Relaxed structures: Sc2Ti2MoAl3

In Sc2Ti2MoAl3, every Mo atom was replaced by Cr, W or Re. Each began in the structure of Sc2Ti2MoAl3, and the atoms and the lattice relaxed within its symmetry.

Sc2Ti2MoAl3 (I-4m2), relaxed in PBEsol:
{"group": "I-4m2", "cell": {"a": 4.572, "c": 12.991}, "sites": [["Al", "2b", 0, 0, 0.5], ["Al", "4e", 0, 0, 0.2448], ["Mo", "2a", 0, 0, 0], ["Sc", "4f", 0, 0.5, 0.1195], ["Ti", "4f", 0, 0.5, 0.6231]]}

Sc2Ti2MoAl3 (I-4m2), relaxed in HSE06:
{"group": "I-4m2", "cell": {"a": 4.615, "c": 12.976}, "sites": [["Al", "2b", 0, 0, 0.5], ["Al", "4e", 0, 0, 0.244], ["Mo", "2a", 0, 0, 0], ["Sc", "4f", 0, 0.5, 0.1194], ["Ti", "4f", 0, 0.5, 0.6229]]}

Sc2Ti2CrAl3 (I-4m2), relaxed in PBEsol:
{"group": "I-4m2", "cell": {"a": 4.533, "c": 12.839}, "sites": [["Al", "2b", 0, 0, 0.5], ["Al", "4e", 0, 0, 0.2449], ["Cr", "2a", 0, 0, 0], ["Sc", "4f", 0, 0.5, 0.1165], ["Ti", "4f", 0, 0.5, 0.621]]}

Sc2Ti2CrAl3 (I-4m2), relaxed in HSE06:
{"group": "I-4m2", "cell": {"a": 4.563, "c": 12.891}, "sites": [["Al", "2b", 0, 0, 0.5], ["Al", "4e", 0, 0, 0.2445], ["Cr", "2a", 0, 0, 0], ["Sc", "4f", 0, 0.5, 0.1169], ["Ti", "4f", 0, 0.5, 0.6209]]}

Sc2Ti2WAl3 (I-4m2), relaxed in PBEsol:
{"group": "I-4m2", "cell": {"a": 4.575, "c": 12.987}, "sites": [["Al", "2b", 0, 0, 0.5], ["Al", "4e", 0, 0, 0.2445], ["Sc", "4f", 0, 0.5, 0.1202], ["Ti", "4f", 0, 0.5, 0.6227], ["W", "2a", 0, 0, 0]]}

Sc2Ti2WAl3 (I-4m2), relaxed in HSE06:
{"group": "I-4m2", "cell": {"a": 4.617, "c": 12.978}, "sites": [["Al", "2b", 0, 0, 0.5], ["Al", "4e", 0, 0, 0.2435], ["Sc", "4f", 0, 0.5, 0.1203], ["Ti", "4f", 0, 0.5, 0.6225], ["W", "2a", 0, 0, 0]]}

Sc2Ti2ReAl3 (I-4m2), relaxed in PBEsol:
{"group": "I-4m2", "cell": {"a": 4.538, "c": 12.918}, "sites": [["Al", "2b", 0, 0, 0.5], ["Al", "4e", 0, 0, 0.245], ["Re", "2a", 0, 0, 0], ["Sc", "4f", 0, 0.5, 0.1201], ["Ti", "4f", 0, 0.5, 0.6224]]}

Sc2Ti2ReAl3 (I-4m2), relaxed in HSE06:
{"group": "I-4m2", "cell": {"a": 4.576, "c": 12.873}, "sites": [["Al", "2b", 0, 0, 0.5], ["Al", "4e", 0, 0, 0.2443], ["Re", "2a", 0, 0, 0], ["Sc", "4f", 0, 0.5, 0.1205], ["Ti", "4f", 0, 0.5, 0.6233]]}
